Relaxed structures: BiTe

One point defect at a time was put into BiTe: Bi-on-Te antisite (site 3 of 3); Bi vacancy (site 1 of 3). The perfect cell has 36 atoms. Its lattice was held, and the atoms relaxed.

BiTe (P-3m1), relaxed in PBE+D3(BJ) (VASP):
{"group": "P-3m1", "cell": {"a": 4.427, "c": 23.801}, "sites": [["Bi", "2c", 0, 0, 0.124], ["Bi", "2d", "1/3", "2/3", 0.2915], ["Bi", "2d", "1/3", "2/3", 0.5356], ["Te", "2c", 0, 0, 0.3646], ["Te", "2d", "1/3", "2/3", 0.0518], ["Te", "2d", "1/3", "2/3", 0.7916]]}

A neutral Bi-on-Te antisite (site 3 of 3) in BiTe (P-3m1), 36-atom cell, spin-polarized, relaxed in PBE+D3(BJ) (VASP):
{"group": "P31m", "cell": {"a": 7.668, "c": 23.801}, "sites": [["Bi", "1a", 0, 0, 0.2087], ["Bi", "1a", 0, 0, 0.4626], ["Bi", "1a", 0, 0, 0.7093], ["Bi", "2b", "1/3", "2/3", 0.4642], ["Bi", "2b", "1/3", "2/3", 0.7091], ["Bi", "3c", 0, 0.3295, 0.1235], ["Bi", "3c", 0, 0.3326, 0.8772], ["Bi", "3c", 0, 0.6673, 0.5349], ["Bi", "3c", 0, 0.6709, 0.2903], ["Te", "1a", 0, 0, 0.9502], ["Te", "2b", "1/3", "2/3", 0.2084], ["Te", "2b", "1/3", "2/3", 0.9491], ["Te", "3c", 0, 0.3286, 0.3652], ["Te", "3c", 0, 0.3339, 0.6355], ["Te", "3c", 0, 0.6667, 0.7919], ["Te", "3c", 0, 0.6688, 0.0506]]}

A neutral Bi vacancy (site 1 of 3) in BiTe (P-3m1), 36-atom cell, spin-polarized, relaxed in PBE+D3(BJ) (VASP):
{"group": "P31m", "cell": {"a": 7.668, "c": 23.801}, "sites": [["Bi", "1a", 0, 0, 0.5267], ["Bi", "2b", "1/3", "2/3", 0.2911], ["Bi", "2b", "1/3", "2/3", 0.5334], ["Bi", "3c", 0, 0.3338, 0.7082], ["Bi", "3c", 0, 0.3479, 0.4575], ["Bi", "3c", 0, 0.6597, 0.1286], ["Bi", "3c", 0, 0.6658, 0.8786], ["Te", "1a", 0, 0, 0.056], ["Te", "1a", 0, 0, 0.7904], ["Te", "2b", "1/3", "2/3", 0.054], ["Te", "2b", "1/3", "2/3", 0.791], ["Te", "3c", 0, 0.3281, 0.2104], ["Te", "3c", 0, 0.3334, 0.951], ["Te", "3c", 0, 0.6617, 0.3645], ["Te", "3c", 0, 0.67, 0.6332]]}
